Relaxed structures: TaMoIr3Co3

Biaxial strain was applied to TaMoIr3Co3 in the (010) plane. Positive strain is tensile. Indices refer to the conventional cell of the ordered crystal (Amm2). On the hexagonal axes of the simpler crystal in which Co and Ir aren't told apart, (010) is of the type {11-20}. The atoms and the rest of the lattice relaxed, so that the only stress is the imposed one.

TaMoIr3Co3 (Amm2), -1.5% biaxial strain in the (010) plane, relaxed in PBEsol (VASP):
{"group": "Amm2", "cell": {"a": 4.197, "b": 5.434, "c": 9.015}, "sites": [["Co", "2b", 0.5, 0, 0.1633], ["Co", "4d", 0, 0.2303, 0.0859], ["Ir", "2a", 0, 0, 0.8367], ["Ir", "4e", 0.5, 0.2494, 0.9206], ["Mo", "2a", 0, 0, 0.3251], ["Ta", "2b", 0.5, 0, 0.6618]]}

TaMoIr3Co3 (Amm2), -0.75% biaxial strain in the (010) plane, relaxed in PBEsol (VASP):
{"group": "Amm2", "cell": {"a": 4.229, "b": 5.4, "c": 9.084}, "sites": [["Co", "2b", 0.5, 0, 0.1634], ["Co", "4d", 0, 0.232, 0.0854], ["Ir", "2a", 0, 0, 0.8371], ["Ir", "4e", 0.5, 0.2494, 0.9209], ["Mo", "2a", 0, 0, 0.3243], ["Ta", "2b", 0.5, 0, 0.6626]]}

TaMoIr3Co3 (Amm2), +0.75% biaxial strain in the (010) plane, relaxed in PBEsol (VASP):
{"group": "Amm2", "cell": {"a": 4.293, "b": 5.341, "c": 9.221}, "sites": [["Co", "2b", 0.5, 0, 0.1636], ["Co", "4d", 0, 0.2346, 0.0846], ["Ir", "2a", 0, 0, 0.8379], ["Ir", "4e", 0.5, 0.2493, 0.9212], ["Mo", "2a", 0, 0, 0.3229], ["Ta", "2b", 0.5, 0, 0.6638]]}

TaMoIr3Co3 (Amm2), +1.5% biaxial strain in the (010) plane, relaxed in PBEsol (VASP):
{"group": "Amm2", "cell": {"a": 4.325, "b": 5.316, "c": 9.29}, "sites": [["Co", "2b", 0.5, 0, 0.1637], ["Co", "4d", 0, 0.2356, 0.0843], ["Ir", "2a", 0, 0, 0.8383], ["Ir", "4e", 0.5, 0.2493, 0.9214], ["Mo", "2a", 0, 0, 0.3223], ["Ta", "2b", 0.5, 0, 0.6644]]}

TaMoIr3Co3 (Amm2), +1.5% biaxial strain in the (010) plane, other dimensions held, relaxed in PBEsol (VASP):
{"group": "Amm2", "cell": {"a": 4.325, "b": 5.369, "c": 9.29}, "sites": [["Co", "2b", 0.5, 0, 0.1636], ["Co", "4d", 0, 0.2342, 0.0846], ["Ir", "2a", 0, 0, 0.8381], ["Ir", "4e", 0.5, 0.2493, 0.9212], ["Mo", "2a", 0, 0, 0.3228], ["Ta", "2b", 0.5, 0, 0.664]]}
